Relaxed structures: Bi2TiO5

In Bi2TiO5, one O atom in 20 (1-fold site) was replaced by P or S. All runs used one cell of 32 atoms, in which the atoms and the lattice relaxed.

Bi2TiO5 (Cmc21), relaxed in HSE06:
{"group": "Cmc2_1", "cell": {"a": 16.079, "b": 5.636, "c": 5.66}, "sites": [["Bi", "8b", 0.169, 0.1951, 0.524], ["O", "4a", 0, 0.4452, 0.2438], ["O", "8b", 0.0921, 0.1387, 0.8954], ["O", "8b", 0.2409, 0.0485, 0.2204], ["Ti", "4a", 0, 0.3065, 0.9501]]}

Bi2TiO5 (Cmc21), relaxed in r2SCAN:
{"group": "Cmc2_1", "cell": {"a": 15.944, "b": 5.598, "c": 5.565}, "sites": [["Bi", "8b", 0.1693, 0.2061, 0.9923], ["O", "4a", 0, 0.4216, 0.2282], ["O", "8b", 0.094, 0.1461, 0.6067], ["O", "8b", 0.2457, 0.0299, 0.2802], ["Ti", "4a", 0, 0.3083, 0.54]]}

P substituting for O (1-fold site) in Bi2TiO5 (Cmc21), 1 in 20, spin-polarized, relaxed in HSE06:
32
Lattice="0.1652 5.7569 5.7006 -0.104 -5.6983 5.6416 8.1594 -2.6744 0.0292" pbc="T T T"
O 4.139 0.178 1.543
O 4.368 -2.893 1.669
Bi 2.792 1.132 2.856
Bi 5.483 -1.689 3.014
Ti 0.125 -1.673 3.05
O 1.652 -0.738 3.243
O 6.823 -3.385 3.375
O 0.169 -3.083 4.22
O 4.231 -2.636 4.428
O 7.749 -0.294 4.363
O 4.04 0.249 4.41
O 3.911 -5.304 4.503
Bi 5.539 1.952 5.6
O 6.664 -7.788 5.749
Bi 2.965 4.724 5.695
Ti 8.08 -6.736 5.792
Bi 5.19 -4.023 5.848
Bi 2.843 -0.834 5.79
O 1.662 1.025 5.997
Ti 8.211 -0.879 6.069
O 1.428 -4.852 6.273
O 6.871 -1.88 6.627
O 7.659 -5.494 7.089
O 0.203 3.289 7.095
O 4.143 -2.733 7.226
O 4.141 0.102 7.275
Bi 5.438 -1.582 8.425
Bi 3.131 1.522 8.549
Ti 7.695 -4.744 8.715
P 1.542 -0.812 8.915
O 6.359 -3.64 8.962
O 4.175 -2.463 10.152

P substituting for O (1-fold site) in Bi2TiO5 (Cmc21), 1 in 20, spin-polarized, relaxed in PBEsol:
32
Lattice="0.1775 5.6416 5.5454 -0.0581 -5.6269 5.5294 7.9656 -2.6507 0.0816" pbc="T T T"
O 6.543 -2.02 0.365
O 4.089 -2.769 1.626
O 4.128 0.105 1.619
Bi 5.283 -1.503 2.937
Bi 2.789 1.261 2.881
Ti 0.071 -1.7 2.959
O 1.58 -0.781 3.266
O 6.543 -3.501 3.528
O 0.166 -3.3 3.894
O 7.711 -0.484 4.093
O 4.089 0.139 4.337
O 3.981 -5.355 4.431
O 4.024 -2.6 4.368
O 4.082 3.016 4.408
Bi 5.415 1.758 5.585
Ti 7.937 -6.658 5.676
Bi 5.261 -3.905 5.669
Bi 2.775 -0.972 5.733
Bi 2.923 4.582 5.702
Ti 8.051 -0.874 5.888
O 1.717 1.063 5.96
O 1.514 -4.682 6.22
O 6.68 -1.874 6.442
O 7.552 -5.183 6.709
O 8.086 0.718 6.819
O 4.005 -2.712 7.14
O 4.193 0.106 7.107
Bi 5.334 -1.523 8.379
Bi 3.033 1.458 8.433
Ti 7.623 -4.716 8.464
P 1.684 -0.953 8.685
O 6.313 -3.628 8.862

P substituting for O (1-fold site) in Bi2TiO5 (Cmc21), 1 in 20, spin-polarized, relaxed in r2SCAN:
32
Lattice="0.1767 5.6985 5.6327 -0.0851 -5.6555 5.5887 8.0759 -2.6543 0.0547" pbc="T T T"
O 6.676 -2.065 0.205
O 4.143 0.15 1.594
O 4.251 -2.821 1.656
Bi 2.791 1.193 2.885
Ti 0.094 -1.668 2.981
Bi 5.396 -1.588 2.995
O 1.623 -0.736 3.228
O 6.682 -3.423 3.429
O 0.177 -3.188 4.03
O 7.75 -0.42 4.21
O 4.141 -2.593 4.421
O 4.065 0.187 4.388
O 3.941 -5.312 4.48
O 4.202 3.134 4.481
Bi 5.493 1.854 5.61
Ti -0.047 -4.03 5.665
Bi 2.96 4.646 5.728
Bi 5.224 -3.967 5.787
Bi 2.824 -0.913 5.776
Ti 8.154 -0.87 5.977
O 1.714 1.058 5.982
O 1.488 -4.746 6.255
O 6.799 -1.873 6.556
O 7.616 -5.315 6.885
O 0.162 3.354 6.891
O 4.092 -2.708 7.197
O 4.162 0.097 7.216
Bi 5.407 -1.541 8.419
Bi 3.082 1.501 8.51
Ti 7.661 -4.723 8.591
O 6.307 -3.653 8.912
P 1.565 -0.839 8.855

S substituting for O (1-fold site) in Bi2TiO5 (Cmc21), 1 in 20, relaxed in HSE06:
32
Lattice="0.14 5.7096 5.7122 -0.0335 -5.6649 5.6653 8.1701 -2.7225 0.0667" pbc="T T T"
O 6.77 -2.189 0.594
O 4.083 -0.077 1.541
O 4.295 -2.98 1.702
Bi 2.854 1.208 2.707
Bi 5.519 -1.66 2.821
Ti 0.04 -1.711 3.146
O 1.562 -0.812 3.405
O 6.743 -3.446 3.531
O 8.117 -5.822 4.399
O 3.911 -5.217 4.429
O 7.808 -0.258 4.45
O 4.04 0.388 4.368
O 4.374 -2.385 4.541
Bi 5.4 -3.88 5.627
Bi 2.865 -0.896 5.568
Bi 5.531 1.824 5.662
Ti 8.092 -6.736 6
Ti 8.212 -0.97 6.116
O 1.666 1.015 6.124
O 1.501 -4.739 6.303
O 6.865 -2.064 6.56
O 7.643 -5.447 7.233
O 4.154 -0.001 7.172
O 8.239 0.428 7.285
O 4.305 -2.995 7.361
Bi 5.502 -1.635 8.439
Bi 2.994 1.311 8.364
Ti 7.869 -4.666 8.832
S 1.804 -1.161 8.754
O 6.625 -3.479 9.207
O 4.394 -2.368 10.292
Bi 2.992 -0.965 11.335

S substituting for O (1-fold site) in Bi2TiO5 (Cmc21), 1 in 20, relaxed in PBEsol:
32
Lattice="0.1366 5.5943 5.5072 -0.0478 -5.6104 5.5222 8.0125 -2.6719 0.0676" pbc="T T T"
O 6.572 -2.03 0.53
O 4.069 -2.764 1.584
O 4.131 0.053 1.569
Bi 2.841 1.326 2.822
Bi 5.345 -1.531 2.857
Ti 0.057 -1.727 2.978
O 1.571 -0.852 3.367
O 6.569 -3.515 3.464
O 0.045 -3.315 3.927
O 7.729 -0.475 4.053
O 4.061 -2.622 4.312
O 4.109 0.136 4.293
O 3.965 -5.367 4.383
O 4.115 2.968 4.38
Bi 5.299 -3.925 5.596
Bi 2.758 -0.999 5.575
Bi 5.413 1.677 5.555
Ti 7.967 -6.659 5.719
Bi 2.933 4.505 5.666
Ti 8.07 -0.937 5.826
O 1.679 0.996 5.92
O 1.517 -4.664 6.209
O 6.672 -1.91 6.37
O 7.599 -5.151 6.716
O 0.139 3.305 6.713
O 4.062 -2.795 7.106
O 4.145 0.065 7.06
Bi 5.337 -1.532 8.322
Bi 2.972 1.406 8.353
Ti 7.711 -4.652 8.457
S 1.721 -1.078 8.614
O 6.375 -3.601 8.884
